Relaxed structures from a DFT study of interstitial Zn in SiO2 (P3221)

They can include metastable forms and reference structures, such as a clean host or a free molecule. Learned potentials proposed many of the starting structures, and made any amorphous part.

A periodic cell (48 O and 24 Si atoms), relaxed in DD-RSH-CAM:
72
Lattice="-4.9196 -8.521 0 -9.8392 0 0 0 0 -10.8317" pbc="T T T"
O -12.092 -6.061 -10.118
O -7.163 -6.002 -10.136
O -9.622 -1.754 -10.127
O -4.685 -1.764 -10.121
O -4.717 -6.771 -9.759
O -9.616 -6.737 -9.764
O -7.156 -2.458 -9.756
O -2.23 -2.494 -9.733
Si -11.009 -6.492 -9.036
Si -6.109 -6.49 -9.046
Si -8.551 -2.208 -9.038
Si -3.633 -2.241 -9.026
O -6.621 -7.832 -8.355
O -11.455 -7.837 -8.315
O -9.02 -3.556 -8.338
O -4.114 -3.602 -8.35
O -5.946 -5.373 -7.924
O -10.861 -5.339 -7.948
O -8.403 -1.072 -7.933
O -3.491 -1.122 -7.904
Si -12.392 -8.519 -7.221
Si -9.927 -4.265 -7.238
Si -5.03 -4.272 -7.236
Si -2.568 -0.02 -7.225
O -8.413 -7.479 -6.489
O -13.303 -7.418 -6.532
O -10.843 -3.189 -6.508
O -5.951 -3.173 -6.547
O -8.99 -4.973 -6.163
O -1.605 -0.688 -6.151
O -4.116 -4.945 -6.121
O -6.572 -0.697 -6.109
Si -13.444 -6.281 -5.427
Si -8.528 -6.304 -5.425
Si -10.974 -2.025 -5.431
Si -6.079 -2.049 -5.428
O -7.116 -6.064 -4.733
O -12.039 -6.009 -4.733
O -9.569 -1.759 -4.735
O -4.676 -1.803 -4.724
O -9.585 -6.704 -4.303
O -4.646 -6.743 -4.312
O -7.128 -2.515 -4.323
O -2.197 -2.455 -4.325
Si -10.997 -6.462 -3.616
Si -6.052 -6.469 -3.619
Si -8.528 -2.23 -3.625
Si -3.599 -2.2 -3.619
O -11.48 -7.811 -2.926
O -6.5 -7.793 -2.862
O -9.044 -3.562 -2.929
O -4.038 -3.529 -2.864
O -5.925 -5.281 -2.568
O -3.47 -1.021 -2.558
O -10.885 -5.328 -2.503
O -8.376 -1.093 -2.521
Si -12.392 -8.508 -1.823
Si -7.476 -8.48 -1.808
Si -9.961 -4.234 -1.813
Si -5.004 -4.23 -1.811
O -13.33 -7.431 -1.124
O -8.406 -7.383 -1.134
O -10.875 -3.131 -1.122
O -5.934 -3.146 -1.112
O -4.125 -4.958 -0.701
O -9.044 -4.909 -0.697
O -6.547 -0.659 -0.713
O -1.691 -0.667 -0.675
Si -8.559 -6.26 -0.018
Si -3.646 -6.306 -0.01
Si -6.082 -2.007 -0.009
Si -1.185 -2.011 -0.001

A periodic cell (48 O, 24 Si and 1 Zn atoms, charge -1, net moment 1 μB), relaxed in HSE06:
73
Lattice="-4.9196 -8.521 0 -9.8392 0 0 0 0 -10.8317" pbc="T T T"
Si -8.559 -6.278 -10.787
Si -3.655 -6.278 -10.785
O -9.552 -2.561 -10.45
O -4.643 -1.725 -10.226
O -12.015 -6.025 -10.111
O -7.193 -5.776 -10.098
Zn -14.189 -8.514 -9.927
O -2.265 -2.725 -9.77
O -7.091 -2.483 -9.754
O -9.566 -6.786 -9.647
O -4.641 -5.942 -9.426
Si -8.572 -2.228 -9.082
Si -3.635 -2.228 -9.084
Si -11.012 -6.529 -8.976
Si -6.137 -6.112 -8.934
O -6.395 -7.65 -8.435
O -11.497 -7.923 -8.316
O -8.996 -3.647 -8.331
O -4.249 -3.422 -8.222
O -3.321 -0.987 -8.107
O -10.865 -5.427 -7.803
O -6.286 -5.108 -7.683
O -8.174 -1.439 -7.622
Si -7.347 -8.414 -7.366
Si -9.918 -4.266 -7.199
Si -7.479 -0.083 -7.16
Si -5.141 -4.13 -7.094
O -8.314 -7.315 -6.715
O -13.484 -7.511 -6.645
O -10.872 -3.136 -6.547
O -5.918 -3.009 -6.275
O -1.545 -0.589 -6.21
O -4.16 -4.968 -6.126
O -9.015 -4.887 -6.003
O -6.516 -0.459 -5.912
Si -13.496 -6.362 -5.513
Si -8.478 -6.304 -5.476
Si -10.946 -1.953 -5.467
Si -6.052 -1.827 -5.211
O -12.006 -6.172 -4.95
O -7.083 -6.122 -4.705
O -9.537 -1.691 -4.74
O -4.61 -1.54 -4.571
O -9.527 -6.959 -4.455
O -4.615 -6.817 -4.299
O -2.167 -2.385 -4.336
O -7.089 -2.34 -4.093
Si -10.973 -6.676 -3.825
Si -6.024 -6.554 -3.573
Si -3.558 -2.201 -3.559
Si -8.578 -2.148 -3.528
O -11.437 -8.043 -3.119
O -4.094 -3.618 -3.035
O -9.079 -3.542 -2.913
O -6.462 -7.919 -2.83
O -10.852 -5.489 -2.764
O -5.951 -5.371 -2.493
O -8.564 -0.998 -2.397
O -3.389 -1.193 -2.317
Si -12.4 -8.427 -1.876
Si -10.066 -4.373 -1.945
Si -4.997 -4.242 -1.84
Si -2.423 -0.089 -1.671
O -13.102 -7.076 -1.407
O -11.205 -3.389 -1.357
O -5.946 -3.084 -1.233
O -8.238 -7.514 -0.935
O -9.179 -5.087 -0.817
O -4.072 -4.862 -0.71
O -6.58 -0.589 -0.721
O -1.472 -0.848 -0.598
Si -11.051 -2.388 -0.104
Si -6.092 -1.981 -0.06

A periodic cell (48 O, 24 Si and 1 Zn atoms, charge -2), relaxed in HSE06:
73
Lattice="-4.9196 -8.521 0 -9.8392 0 0 0 0 -10.8317" pbc="T T T"
Si -13.153 -5.959 -10.759
Si -6.057 -1.947 -10.782
O -7.251 -6.296 -10.363
O -9.578 -2.35 -10.254
O -4.652 -6.763 -10.194
O -4.689 -1.726 -9.969
O -9.759 -6.656 -9.712
O -7.053 -2.552 -9.668
O -2.095 -2.301 -9.657
O -12.258 -5.558 -9.468
Si -6.019 -6.511 -9.359
Si -8.546 -2.436 -9.094
Si -3.502 -2.087 -8.967
Si -11.058 -6.402 -8.803
O -5.802 -5.191 -8.484
O -6.322 -7.744 -8.372
O -11.604 -7.845 -8.341
O -8.814 -3.773 -8.212
O -3.875 -3.418 -8.116
O -8.571 -1.16 -8.058
O -3.415 -0.858 -7.897
O -10.642 -5.546 -7.503
Si -5.06 -4.241 -7.432
Si -7.647 -0.09 -7.304
Si -7.285 -8.37 -7.238
Si -9.769 -4.277 -7.042
O -6.187 -3.24 -6.879
O -13.522 -7.542 -6.574
O -8.092 -7.187 -6.505
O -10.722 -3.096 -6.513
O -4.488 -5.103 -6.195
O -6.708 -0.776 -6.189
O -1.458 -0.577 -6.128
O -8.851 -4.782 -5.821
Si -6.162 -2.192 -5.658
Si -3.865 -6.394 -5.463
Si -10.848 -1.94 -5.399
Si -8.554 -6.26 -5.268
O -4.626 -2.073 -5.197
O -12.309 -5.986 -4.798
O -9.864 -6.871 -4.59
O -9.461 -1.675 -4.643
O -7.075 -2.764 -4.486
O -2.154 -2.393 -4.363
O -4.891 -6.918 -4.331
O -7.364 -6.098 -4.213
Si -3.675 -2.14 -3.899
Si -11.198 -6.528 -3.733
Si -8.37 -2.334 -3.605
Si -6.106 -6.561 -3.341
O -3.801 -0.676 -3.238
O -11.717 -7.855 -3.044
O -9.014 -3.688 -3.035
O -4.105 -3.388 -2.986
O -10.912 -5.323 -2.73
O -6.565 -7.867 -2.498
O -7.936 -1.399 -2.442
O -5.675 -5.38 -2.346
Si -10.036 -4.245 -1.92
Si -3.014 -0.105 -1.941
Si -4.87 -4.1 -1.764
Si -12.518 -8.371 -1.653
O -8.832 -7.479 -1.251
O -11.003 -3.175 -1.274
O -5.896 -3.091 -1.086
O -2.749 -1.339 -1.015
O -12.219 -6.806 -0.854
Zn -9.781 -0.093 -0.934
O -9.127 -4.957 -0.783
O -3.862 -4.61 -0.62
O -6.499 -0.575 -0.598
Si -1.245 -1.864 -0.214
Si -8.765 -6.35 -0.106

A periodic cell (48 O, 24 Si and 1 Zn atoms, charge +2), relaxed in HSE06:
73
Lattice="-4.9196 -8.521 0 -9.8392 0 0 0 0 -10.8317" pbc="T T T"
Si -13.58 -6.481 -10.817
Si -6.089 -2.028 -10.804
Si -10.895 -1.859 -10.818
O -12.107 -6.029 -10.178
O -4.632 -1.747 -10.166
O -7.105 -6.058 -10.136
O -9.508 -1.664 -10.095
O -2.214 -2.519 -9.8
O -9.615 -6.75 -9.745
O -4.702 -6.891 -9.64
O -7.082 -2.524 -9.642
Si -11.011 -6.555 -9.002
Si -6.133 -6.55 -8.954
Si -3.657 -2.218 -8.985
Si -8.506 -2.262 -8.949
O -11.556 -7.928 -8.412
O -4.064 -3.678 -8.447
O -9.114 -3.646 -8.41
O -6.645 -7.911 -8.291
O -10.974 -5.378 -7.917
O -5.964 -5.392 -7.862
O -8.418 -1.19 -7.761
O -3.529 -1.157 -7.818
Si -10.028 -4.257 -7.222
Si -5.008 -4.262 -7.238
Si -7.491 -0.016 -7.166
Si -2.643 -0.001 -7.114
O -10.974 -3.114 -6.603
O -5.904 -3.069 -6.647
O -13.328 -7.381 -6.543
O -8.535 -7.403 -6.501
O -9.102 -4.888 -6.073
O -4.077 -4.87 -6.079
O -6.494 -0.595 -6.042
O -1.722 -0.635 -5.965
Si -13.424 -6.246 -5.403
Si -8.56 -6.236 -5.381
Si -10.996 -2.032 -5.401
Si -5.997 -2.004 -5.438
O -7.08 -5.98 -4.798
O -9.504 -1.795 -4.844
O -11.989 -5.977 -4.721
O -4.559 -1.811 -4.74
O -4.615 -6.732 -4.261
O -7.029 -2.542 -4.315
O -9.518 -6.666 -4.154
O -2.094 -2.558 -4.189
Si -6.084 -6.524 -3.656
Si -8.486 -2.279 -3.703
Si -10.998 -6.476 -3.563
Si -3.561 -2.3 -3.582
O -6.622 -7.909 -3.037
O -9.03 -3.644 -3.024
O -11.504 -7.86 -2.924
O -4.07 -3.677 -2.884
O -8.428 -1.196 -2.51
O -6.009 -5.454 -2.431
O -10.954 -5.355 -2.36
O -3.492 -1.207 -2.391
Si -7.517 -8.51 -1.85
Si -9.875 -4.274 -1.845
Si -5.098 -4.301 -1.825
Si -7.509 -0.071 -1.841
O -13.444 -7.526 -1.157
O -8.453 -7.399 -1.168
O -5.972 -3.191 -1.088
O -10.856 -3.163 -1.043
O -8.98 -4.88 -0.666
O -6.6 -0.673 -0.659
O -1.589 -0.554 -0.693
O -4.099 -4.99 -0.645
Zn -12.239 -4.188 -0.059
Si -8.525 -6.286 -0.01

A periodic cell (48 O, 24 Si and 1 Zn atoms, charge -1, net moment 1 μB), relaxed in DD-RSH-CAM:
73
Lattice="-4.9196 -8.521 0 -9.8392 0 0 0 0 -10.8317" pbc="T T T"
Si -8.573 -6.312 -10.794
Si -3.661 -6.289 -10.792
O -9.604 -2.56 -10.379
O -4.698 -1.739 -10.179
O -12.067 -6.03 -10.069
O -7.246 -5.823 -10.065
Zn -14.226 -8.513 -9.926
O -2.317 -2.678 -9.803
O -7.143 -2.478 -9.795
O -9.622 -6.773 -9.694
O -4.693 -5.943 -9.496
Si -8.577 -2.217 -9.074
Si -3.648 -2.193 -9.078
Si -11.025 -6.499 -8.979
Si -6.153 -6.099 -8.943
O -6.389 -7.599 -8.377
O -11.489 -7.854 -8.271
O -8.971 -3.595 -8.286
O -4.222 -3.364 -8.177
O -3.292 -0.941 -8.157
O -10.825 -5.378 -7.858
O -6.244 -5.056 -7.742
O -8.117 -1.408 -7.672
Si -7.327 -8.416 -7.362
Si -9.887 -4.264 -7.204
Si -7.44 -0.082 -7.159
Si -5.108 -4.132 -7.104
O -8.275 -7.361 -6.656
O -13.437 -7.558 -6.589
O -10.826 -3.172 -6.509
O -1.547 -0.657 -6.255
O -4.153 -5.033 -6.196
O -5.871 -3.063 -6.229
O -8.996 -4.939 -6.057
O -6.481 -0.516 -5.953
Si -13.514 -6.386 -5.512
Si -8.491 -6.323 -5.472
Si -10.968 -1.983 -5.469
Si -6.064 -1.863 -5.219
O -12.067 -6.182 -4.89
O -7.144 -6.125 -4.654
O -9.608 -1.715 -4.692
O -9.584 -6.924 -4.497
O -4.668 -1.574 -4.527
O -2.23 -2.383 -4.389
O -4.684 -6.793 -4.346
O -7.15 -2.33 -4.154
Si -10.986 -6.64 -3.816
Si -6.045 -6.525 -3.571
Si -3.571 -2.182 -3.562
Si -8.596 -2.124 -3.53
O -11.401 -7.985 -3.078
O -4.076 -3.568 -2.981
O -6.464 -7.852 -2.786
O -10.807 -5.433 -2.81
O -9.071 -3.477 -2.844
O -5.906 -5.336 -2.531
O -8.517 -0.95 -2.454
O -3.348 -1.149 -2.375
Si -12.362 -8.429 -1.877
Si -10.034 -4.371 -1.937
Si -4.967 -4.245 -1.836
Si -2.402 -0.087 -1.674
O -13.045 -7.108 -1.356
O -11.163 -3.438 -1.299
O -5.906 -3.133 -1.178
O -8.209 -7.56 -0.886
O -9.154 -5.144 -0.862
O -4.048 -4.915 -0.756
O -6.572 -0.659 -0.767
O -1.464 -0.897 -0.654
Si -11.065 -2.399 -0.094
Si -6.104 -2.012 -0.057

A periodic cell (48 O, 24 Si and 1 Zn atoms, charge -2), relaxed in DD-RSH-CAM:
73
Lattice="-4.9196 -8.521 0 -9.8392 0 0 0 0 -10.8317" pbc="T T T"
Si -13.192 -6.008 -10.762
Si -6.064 -1.971 -10.795
O -7.291 -6.266 -10.277
O -4.709 -6.769 -10.214
O -9.647 -2.375 -10.142
O -4.721 -1.734 -9.974
O -9.82 -6.623 -9.774
O -7.098 -2.511 -9.711
O -2.163 -2.316 -9.725
O -12.319 -5.596 -9.479
Si -6.027 -6.475 -9.338
Si -8.544 -2.39 -9.069
Si -3.521 -2.063 -9.001
Si -11.077 -6.364 -8.836
O -5.722 -5.152 -8.523
O -11.579 -7.772 -8.284
O -6.335 -7.642 -8.299
O -8.743 -3.669 -8.118
O -3.88 -3.348 -8.112
O -8.529 -1.08 -8.106
O -3.375 -0.816 -7.99
O -10.611 -5.457 -7.616
Si -4.995 -4.245 -7.446
Si -7.605 -0.074 -7.301
Si -7.28 -8.381 -7.242
Si -9.721 -4.274 -7.041
O -6.111 -3.314 -6.816
O -13.445 -7.591 -6.483
O -8.116 -7.311 -6.412
O -10.672 -3.157 -6.435
O -4.37 -5.148 -6.291
O -6.678 -0.851 -6.27
O -1.452 -0.664 -6.217
O -8.825 -4.883 -5.881
Si -6.188 -2.232 -5.658
Si -3.859 -6.404 -5.458
Si -10.884 -1.967 -5.402
Si -8.585 -6.319 -5.256
O -4.72 -2.053 -5.083
O -12.37 -5.995 -4.703
O -9.925 -6.831 -4.598
O -7.201 -2.773 -4.58
O -9.552 -1.672 -4.593
O -4.975 -6.859 -4.407
O -2.231 -2.377 -4.421
O -7.44 -6.15 -4.173
Si -3.699 -2.102 -3.866
Si -11.212 -6.497 -3.7
Si -8.412 -2.313 -3.629
Si -6.134 -6.534 -3.364
O -3.734 -0.639 -3.229
O -11.669 -7.804 -2.982
O -9.026 -3.63 -2.99
O -4.103 -3.313 -2.921
O -10.89 -5.298 -2.725
O -6.53 -7.816 -2.473
O -7.88 -1.353 -2.55
O -5.679 -5.326 -2.439
Si -10.013 -4.252 -1.905
Si -2.95 -0.094 -1.937
Si -4.867 -4.11 -1.776
Si -12.492 -8.397 -1.669
O -8.746 -7.516 -1.186
O -10.951 -3.215 -1.21
O -2.666 -1.354 -1.079
O -5.871 -3.148 -1.034
Zn -9.786 -0.098 -0.931
O -12.246 -6.885 -0.792
O -9.092 -5.007 -0.833
O -3.874 -4.706 -0.687
O -6.49 -0.64 -0.659
Si -1.232 -1.896 -0.2
Si -8.756 -6.359 -0.096

A periodic cell (48 O, 24 Si and 1 Zn atoms, charge +2), relaxed in DD-RSH-CAM:
73
Lattice="-4.9196 -8.521 0 -9.8392 0 0 0 0 -10.8317" pbc="T T T"
Si -13.584 -6.492 -10.817
Si -6.103 -2.058 -10.806
Si -10.915 -1.893 -10.818
O -7.18 -6.071 -10.077
O -12.157 -6.023 -10.138
O -4.694 -1.764 -10.114
O -9.58 -1.681 -10.044
O -2.272 -2.514 -9.86
O -9.684 -6.739 -9.808
O -4.765 -6.86 -9.702
O -7.151 -2.501 -9.7
Si -11.028 -6.525 -9.015
Si -6.145 -6.515 -8.957
Si -8.525 -2.235 -8.953
Si -3.662 -2.2 -9
O -11.541 -7.862 -8.365
O -9.093 -3.589 -8.355
O -4.039 -3.624 -8.403
O -6.614 -7.838 -8.232
O -10.934 -5.331 -7.982
O -5.917 -5.34 -7.925
O -3.466 -1.111 -7.893
O -8.376 -1.142 -7.817
Si -10.001 -4.264 -7.228
Si -4.972 -4.262 -7.243
Si -7.458 -0.016 -7.168
Si -2.607 -0.002 -7.122
O -10.934 -3.17 -6.551
O -5.855 -3.114 -6.596
O -13.275 -7.425 -6.485
O -8.489 -7.458 -6.447
O -9.092 -4.964 -6.135
O -4.054 -4.934 -6.138
O -6.475 -0.658 -6.095
O -1.706 -0.701 -6.024
Si -13.439 -6.269 -5.402
Si -8.576 -6.269 -5.384
Si -11.015 -2.064 -5.401
Si -6.018 -2.034 -5.435
O -9.569 -1.815 -4.787
O -12.056 -5.989 -4.663
O -7.143 -5.993 -4.743
O -4.631 -1.837 -4.679
O -7.1 -2.53 -4.371
O -4.678 -6.713 -4.319
O -9.583 -6.649 -4.206
O -2.163 -2.55 -4.241
Si -6.099 -6.495 -3.654
Si -8.507 -2.249 -3.697
Si -11.016 -6.447 -3.558
Si -3.581 -2.279 -3.577
O -6.602 -7.845 -2.981
O -11.484 -7.795 -2.862
O -9.022 -3.569 -2.949
O -4.048 -3.619 -2.821
O -8.38 -1.132 -2.57
O -5.956 -5.406 -2.477
O -10.922 -5.309 -2.403
O -3.453 -1.159 -2.446
Si -7.484 -8.511 -1.847
Si -9.859 -4.271 -1.831
Si -5.061 -4.3 -1.813
Si -7.474 -0.064 -1.839
O -13.385 -7.566 -1.095
O -8.399 -7.446 -1.11
O -10.823 -3.213 -0.98
O -5.926 -3.245 -1.026
O -4.069 -5.035 -0.686
O -8.966 -4.944 -0.716
O -6.575 -0.742 -0.719
O -1.568 -0.624 -0.745
Zn -12.251 -4.207 -0.054
Si -8.546 -6.312 -0.008

A periodic cell (48 O, 24 Si and 1 Zn atoms, charge +1, atomic moments summing to 0.7 μB), relaxed in r2SCAN:
73
Lattice="-4.9196 -8.521 0 -9.8392 0 0 0 0 -10.8317" pbc="T T T"
Si -8.557 -6.274 -10.822
O -11.95 -5.867 -10.151
O -4.675 -1.685 -10.176
O -7.167 -5.839 -10.128
O -9.664 -2.18 -10.065
Zn -9.482 -0.013 -10.022
O -4.656 -6.355 -9.753
O -2.325 -2.752 -9.783
O -7.087 -2.591 -9.771
O -9.562 -6.81 -9.682
Si -3.672 -2.254 -9.052
Si -10.995 -6.518 -9.009
Si -6.116 -6.279 -9.012
Si -8.47 -2.503 -8.976
O -11.62 -7.901 -8.455
O -6.412 -7.806 -8.508
O -4.269 -3.534 -8.298
O -8.835 -3.873 -8.244
O -3.352 -1.081 -8.001
O -8.449 -1.264 -7.913
O -10.861 -5.473 -7.788
O -6.087 -5.308 -7.749
Si -7.352 -8.476 -7.33
Si -7.57 -0.046 -7.263
Si -9.899 -4.367 -7.118
Si -5.099 -4.206 -7.096
O -8.281 -7.337 -6.676
O -13.489 -7.458 -6.642
O -10.778 -3.118 -6.609
O -6.012 -3.116 -6.357
O -1.483 -0.59 -6.197
O -4.087 -4.919 -6.07
O -6.597 -0.587 -6.102
O -9.055 -4.964 -5.885
Si -13.422 -6.33 -5.472
Si -10.871 -1.964 -5.481
Si -8.441 -6.37 -5.387
Si -6.032 -1.88 -5.321
O -11.902 -6.18 -4.951
O -9.442 -1.72 -4.778
O -4.542 -1.558 -4.79
O -7.013 -6.136 -4.688
O -2.096 -2.418 -4.359
O -9.466 -7.008 -4.308
O -4.511 -6.777 -4.226
O -6.984 -2.273 -4.081
Si -10.931 -6.636 -3.745
Si -3.533 -2.171 -3.683
Si -5.954 -6.55 -3.544
Si -8.498 -2.157 -3.542
O -4.143 -3.564 -3.148
O -11.537 -7.925 -2.989
O -8.968 -3.579 -2.945
O -6.391 -7.922 -2.812
O -10.841 -5.434 -2.677
O -5.897 -5.377 -2.431
O -3.387 -1.167 -2.42
O -8.571 -1.036 -2.362
Si -9.969 -4.319 -1.93
Si -5.011 -4.133 -1.917
Si -12.48 -8.43 -1.791
Si -2.462 -0.053 -1.725
O -11 -3.247 -1.291
O -5.959 -2.999 -1.274
O -13.338 -7.187 -1.159
O -8.312 -7.451 -1.06
O -3.976 -4.618 -0.761
O -9.127 -4.964 -0.719
O -6.659 -0.546 -0.608
O -1.554 -0.756 -0.539
Si -3.524 -5.978 -0.06
Si -6.094 -1.953 -0.052
Si -11.09 -2.281 -0.028

A periodic cell (48 O, 24 Si and 1 Zn atoms, charge -1, atomic moments summing to 0.6 μB), relaxed in r2SCAN:
73
Lattice="-4.9196 -8.521 0 -9.8392 0 0 0 0 -10.8317" pbc="T T T"
Si -8.518 -6.255 -10.773
Si -1.434 -2.21 -10.738
O -12.013 -5.957 -10.153
O -9.808 -1.698 -10.217
O -7.061 -5.993 -10.113
O -4.722 -1.974 -10.036
O -7.285 -2.415 -9.852
O -9.541 -6.71 -9.603
O -2.234 -2.875 -9.5
O -4.484 -6.375 -9.401
Si -8.695 -2.176 -9.135
Si -11.029 -6.47 -9.009
Si -6.018 -6.433 -8.951
Si -3.661 -2.392 -8.902
O -9.199 -3.572 -8.517
O -11.545 -7.87 -8.379
O -6.427 -7.916 -8.427
O -4.224 -3.647 -8.094
O -8.535 -1.093 -7.943
O -3.448 -1.128 -7.916
O -10.95 -5.394 -7.79
O -6.172 -5.398 -7.709
Si -12.503 -8.503 -7.252
Si -7.422 -8.506 -7.297
Si -10.006 -4.2 -7.271
Si -5.205 -4.31 -7.018
O -8.336 -7.301 -6.746
O -13.435 -7.393 -6.55
O -10.874 -3.073 -6.52
O -6.153 -3.162 -6.413
O -8.918 -4.762 -6.227
O -6.653 -0.629 -6.099
O -1.625 -0.581 -6.077
O -4.261 -4.945 -5.875
Si -8.408 -6.156 -5.612
Si -6.104 -1.948 -5.358
Si -1.131 -1.941 -5.37
Si -3.674 -6.34 -5.325
O -6.981 -5.864 -4.925
O -4.601 -1.724 -4.833
O -12.049 -6.094 -4.707
O -9.533 -1.673 -4.678
O -9.477 -6.657 -4.532
O -4.679 -6.909 -4.194
O -2.161 -2.453 -4.245
O -7.052 -2.346 -4.117
Si -10.845 -6.531 -3.721
Si -6.171 -6.518 -3.678
Si -3.631 -2.197 -3.615
Si -8.508 -2.076 -3.491
O -6.997 -7.815 -3.235
O -11.126 -8.011 -3.123
O -4.172 -3.605 -3.025
O -9.007 -3.413 -2.766
O -10.684 -5.402 -2.588
O -6.032 -5.396 -2.514
O -3.58 -1.093 -2.467
O -8.358 -0.87 -2.414
Si -12.102 -8.381 -1.887
Si -5.075 -4.267 -1.855
Si -7.476 -8.518 -1.751
Si -9.946 -4.251 -1.757
O -12.716 -6.983 -1.433
O -6.03 -3.127 -1.211
O -8.454 -7.351 -1.111
O -11.045 -3.26 -1.112
Zn -5.245 -7.94 -0.908
O -4.151 -4.872 -0.691
O -6.39 -0.583 -0.682
O -9.033 -4.856 -0.576
O -2.342 -0.98 -0.354
Si -13.469 -6.3 -0.047
Si -6.089 -2.03 -0.033
